Relaxed structures: FeF3

In FeF3, one F atom in 24 was replaced by O or Cl. All runs used one cell of 32 atoms, in which the atoms and the lattice relaxed.

FeF3 (R-3c), spin-polarized, not the ground state, relaxed in r2SCAN (VASP):
{"group": "R-3c", "cell": {"a": 5.02, "c": 13.465}, "sites": [["F", "18e", 0, 0.3756, 0.25], ["Fe", "6b", 0, 0, 0]]}

FeF3 (R-3c), spin-polarized, not the ground state, relaxed in PBEsol (VASP):
{"group": "R-3c", "cell": {"a": 5.109, "c": 13.439}, "sites": [["F", "18e", 0, 0.3859, 0.25], ["Fe", "6b", 0, 0, 0]]}

FeF3 (R-3c), spin-polarized, not the ground state, relaxed in LDA (CP2K):
{"group": "R-3c", "cell": {"a": 4.848, "c": 13.343}, "sites": [["F", "18e", 0, 0.3562, 0.25], ["Fe", "6b", 0, 0, 0]]}

O substituting for F in FeF3 (R-3c), 1 in 24, spin-polarized, not the ground state, relaxed in r2SCAN (VASP):
32
Lattice="-4.9852 -2.8782 4.4352 0.0048 -5.8198 -4.4747 5.0377 -2.914 4.4747" pbc="T T T"
Fe 2.523 -7.272 -2.235
F -0.946 -4.188 -1.155
F -0.907 -7.441 -1.142
F 1.932 -5.81 -1.137
Fe 0.032 -8.714 -0.015
Fe 2.455 -4.369 0.045
Fe 0 -0.001 0
F -1.557 -8.902 1.053
F 3.469 -8.886 1.109
F -4.347 -7.241 1.076
F -1.522 -5.594 1.091
F 3.532 -5.625 1.059
O 1.058 -4.711 1.109
F -1.86 -2.877 1.079
F 0.929 -1.267 1.139
F 0.613 -7.31 1.159
Fe 0.063 -5.75 2.173
Fe -2.492 -1.44 2.218
F -0.873 -10.351 3.294
F -0.977 -6.943 3.326
F -0.564 -4.314 3.289
F -3.411 -2.726 3.326
F 1.923 -8.737 3.359
F -3.459 -5.986 3.364
F 1.573 -6.017 3.355
F 4.405 -4.374 3.36
F 1.607 -2.714 3.372
Fe 2.544 -7.261 4.452
F 1.011 -7.42 5.6
F -1.872 -5.796 5.562
F 0.967 -4.173 5.577
Fe 0.053 -8.701 6.668

O substituting for F in FeF3 (R-3c), 1 in 24, spin-polarized, not the ground state, relaxed in PBEsol (VASP) (doubtful: the cells may be in different spin or electronic states, so their differences needn't come from the stated change):
32
Lattice="-4.9964 -2.8847 4.3673 -0.0138 -5.8423 -4.4333 5.0665 -2.9092 4.4333" pbc="T T T"
Fe 2.52 -7.294 -2.21
F -0.912 -7.494 -1.174
F -1.004 -4.214 -1.216
F 2.022 -5.806 -1.051
Fe 0.001 -0.002 -0.001
Fe 2.444 -4.408 0.073
F -1.593 -8.963 0.971
F -4.391 -7.236 1.006
F -1.893 -2.848 0.993
F 3.46 -8.878 1.092
F 0.525 -7.258 1.133
F -1.426 -5.531 1.093
F 3.525 -5.526 1.051
O 1.047 -4.699 1.092
F 0.915 -1.228 1.19
Fe 0.098 -5.763 2.111
Fe -4.998 -5.808 2.153
Fe -2.497 -1.444 2.184
F -0.856 -10.406 3.183
F 1.519 -6.097 3.235
F -0.432 -4.363 3.201
F -1.007 -6.91 3.275
F -3.5 -6.135 3.35
F -3.402 -2.762 3.275
F 1.945 -8.789 3.368
F 4.448 -4.4 3.358
F 1.654 -2.68 3.399
Fe 2.559 -7.271 4.393
Fe 0.035 -2.903 4.398
F -1.992 -5.857 5.458
F 0.967 -4.142 5.545
F 1.064 -7.429 5.58

O substituting for F in FeF3 (R-3c), 1 in 24, spin-polarized, not the ground state, relaxed in LDA (CP2K):
32
Lattice="-4.8256 -2.786 4.3939 0.0062 -5.6314 -4.4299 4.8738 -2.8211 4.4299" pbc="T T T"
F -0.834 -7.121 -1.122
F 1.789 -5.625 -1.123
F -0.87 -4.128 -1.139
Fe 0.034 -8.43 -0.007
Fe 2.376 -4.215 0.039
Fe 0.002 -0.006 -0.001
F 3.383 -5.519 1.04
F -1.549 -8.536 1.052
F 3.315 -8.528 1.098
F -4.117 -7.015 1.072
F -1.524 -5.485 1.086
O 0.997 -4.513 1.098
F -1.712 -2.788 1.073
F 0.857 -1.305 1.124
F 0.675 -7.082 1.157
Fe -2.381 -9.822 2.184
Fe 0.05 -5.558 2.158
Fe -2.409 -1.397 2.198
F -0.799 -9.946 3.266
F 1.775 -8.461 3.325
F -0.915 -6.774 3.295
F 1.565 -5.755 3.32
F -3.315 -5.712 3.331
F -0.634 -4.164 3.26
F 4.172 -4.231 3.319
F -3.257 -2.717 3.295
F 1.597 -2.703 3.336
Fe 2.459 -7.028 4.407
F 0.929 -7.106 5.539
F -1.726 -5.602 5.505
F 0.896 -4.121 5.519
Fe 0.045 -8.423 6.598

Cl substituting for F in FeF3 (R-3c), 1 in 24, spin-polarized, not the ground state, relaxed in r2SCAN (VASP):
32
Lattice="-5.1693 -2.9845 4.5352 -0.0346 -5.8685 -4.5074 5.0995 -2.9043 4.5074" pbc="T T T"
F -1.085 -4.165 -1.183
F -1.053 -7.652 -1.14
F 1.986 -5.839 -1.103
F 3.531 -9.101 1.134
F 0.496 -7.313 1.112
Cl 0.67 -4.145 1.134
F -2.08 -3.01 1.128
F 1.063 -1.196 1.14
F -1.604 -9.033 1.209
F -4.623 -7.401 1.154
F -1.717 -5.728 1.154
F 3.5 -5.578 1.155
Fe -2.603 -10.298 2.309
Fe -5.166 -5.931 2.27
Fe -0.132 -5.934 2.304
Fe -2.58 -1.528 2.257
F -3.502 -6.124 3.257
F -1.064 -10.541 3.443
F 1.906 -8.826 3.36
F -0.988 -7.243 3.401
F 1.479 -6.132 3.371
F 4.569 -4.406 3.408
F -3.588 -2.739 3.401
F -0.699 -4.507 3.546
F 1.565 -2.635 3.451
Fe 2.466 -7.372 4.494
Fe -2.549 -7.329 4.499
Fe -5.141 -3.006 4.545
Fe -0.035 -2.968 4.533
F 0.871 -7.604 5.594
F -1.935 -5.853 5.649
F 0.967 -4.174 5.649

Cl substituting for F in FeF3 (R-3c), 1 in 24, spin-polarized, not the ground state, relaxed in PBEsol (VASP):
32
Lattice="-5.2272 -3.0179 4.5293 -0.0334 -5.9415 -4.5046 5.1622 -2.9418 4.5046" pbc="T T T"
F -1.093 -4.179 -1.16
F -1.082 -7.776 -1.13
F 2.042 -5.922 -1.095
F 3.598 -9.249 1.132
F 0.474 -7.393 1.106
Cl 0.697 -4.226 1.132
F -2.12 -3.048 1.132
F 1.086 -1.197 1.133
F -1.597 -9.174 1.215
F -4.721 -7.494 1.151
F -1.714 -5.754 1.166
F 3.552 -5.616 1.158
Fe -2.634 -10.428 2.299
Fe -5.225 -6.001 2.262
Fe -0.118 -6.001 2.301
Fe -2.603 -1.546 2.256
F -3.565 -6.235 3.249
F -1.102 -10.713 3.437
F 1.988 -8.929 3.357
F -1.023 -7.283 3.397
F 1.493 -6.239 3.36
F 4.661 -4.46 3.395
F -3.65 -2.733 3.397
F 1.552 -2.652 3.424
F -0.658 -4.557 3.545
Fe 2.507 -7.46 4.495
Fe -2.585 -7.425 4.493
Fe -5.2 -3.046 4.538
Fe -0.031 -3.003 4.532
F 0.902 -7.73 5.579
F -2 -5.92 5.628
F 1.01 -4.186 5.643

Cl substituting for F in FeF3 (R-3c), 1 in 24, spin-polarized, not the ground state, relaxed in LDA (CP2K):
32
Lattice="-4.9933 -2.8829 4.4858 -0.0314 -5.6808 -4.464 4.9354 -2.8132 4.464" pbc="T T T"
F -1.004 -4.118 -1.168
F -0.967 -7.318 -1.145
F 1.837 -5.649 -1.092
Fe -5 -8.568 0.034
F 3.362 -8.707 1.121
F -4.352 -7.145 1.138
F 0.586 -7.091 1.092
F -1.695 -5.621 1.12
Cl 0.628 -3.97 1.121
F -1.938 -2.898 1.101
F 0.982 -1.212 1.142
F -1.596 -8.656 1.171
F 3.351 -5.494 1.151
Fe -2.496 -9.951 2.282
Fe -0.121 -5.763 2.261
Fe -4.98 -5.736 2.263
F -3.331 -5.851 3.245
F 1.73 -8.545 3.329
F 1.477 -5.857 3.335
F -0.954 -10.095 3.399
F -0.895 -7.098 3.364
F 4.325 -4.263 3.388
F -3.416 -2.732 3.364
F 1.572 -2.632 3.411
F -0.758 -4.365 3.484
Fe 2.376 -7.138 4.447
Fe -2.439 -7.101 4.468
Fe -0.033 -2.879 4.466
F 0.804 -7.27 5.558
F -1.774 -5.667 5.608
F 0.874 -4.128 5.591
Fe 2.43 -4.279 6.694
